Lu2IClBr4 (P1)

This crystal was modelled from InClBr2 (Cm) by replacing 50% of the Cl by I in an ordered pattern, then replacing In by Lu.

Method
r2SCAN+D3(BJ): meta-GGA DFT (our DFT code), gave the structure
HSE06+D3(BJ): hybrid DFT (our DFT code), relaxed for itself
rVV10: plane-wave DFT (our DFT code), relaxed for itself

Computing times, on virtual CPUs of a shared AMD EPYC server
Method | k-points | One run
r2SCAN+D3(BJ) (our DFT code) | 5×5×4 | 2.6 min on 1 CPU
r2SCAN+D3(BJ) (VASP) | 5×5×4 | not given
rVV10 (our DFT code) | 5×5×4 | 1.8 min on 1 CPU
r2SCAN+rVV10 (VASP) | 5×5×4 | not given
TASK (GPAW) | 5×5×4 | not given
r2SCANh+SOC (our DFT code) | 3×3×2 | 2.8 min on 4 CPUs
HSE06+D3(BJ) (our DFT code) | 3×3×3 | 2 min on 1 CPU
One run is the wall time to compute the 8-atom cell from scratch, at fixed geometry with those k-points, plus any analysis of its bands, orbitals and charges, which differs between methods. Semilocal runs correct the energies, forces and stresses of HSE06+D3(BJ) (our DFT code) for a coarse k-mesh, and a single run's time leaves them out.

Spin-orbit coupling is left out of the properties listed below, though the crystal holds I. The formation energy's elemental references include the Br2 molecule and the I2 molecule. HSE06+D3(BJ) (our DFT code): In tests on layered crystals, this functional made a layer's own lattice about 1% too small, and put the layers about 3% too close. The HSE06+D3(BJ) k-mesh is coarse, which can put its gap about 0.05 eV off.

Structure
The crystal is triclinic (P1). Its primitive cell in POSCAR format:
Lu2IClBr4
1.0
3.3937 -5.9382 -0.0485
3.5966 6.0538 0.0739
-2.291 0.0266 6.5635
I Cl Br Lu
1 1 4 2
Direct
0.9202 0.5816 0.2616
0.5764 0.9345 0.2101
0.2279 0.2149 0.2381
0.7745 0.7802 0.7533
0.0776 0.4264 0.7677
0.4195 0.069 0.7513
0.8333 0.1613 0.9958
0.1727 0.8343 0.994

Properties
Property | r2SCAN+D3(BJ) | HSE06+D3(BJ) | rVV10
Band gap (eV) | 3.99 | 4.48 | 3.26
Formation energy (eV/atom) | −2.264 | −2.237 | −2.085
Volume per atom (Å³) | 34.42 | 32.94 | 34.10
Bulk modulus (GPa) | n/a | 14 | 14
Shear modulus (GPa) | n/a | 7 | 6
Highest TO phonon at Γ (cm⁻¹) | 241 | 243 | 232

In r2SCAN+D3(BJ) the gap is direct; the valence edge is mainly I p and Br p; the conduction edge is mainly Lu d.

Stability
At 0 K, r2SCAN+D3(BJ) finds no imaginary vibration at the zone centre.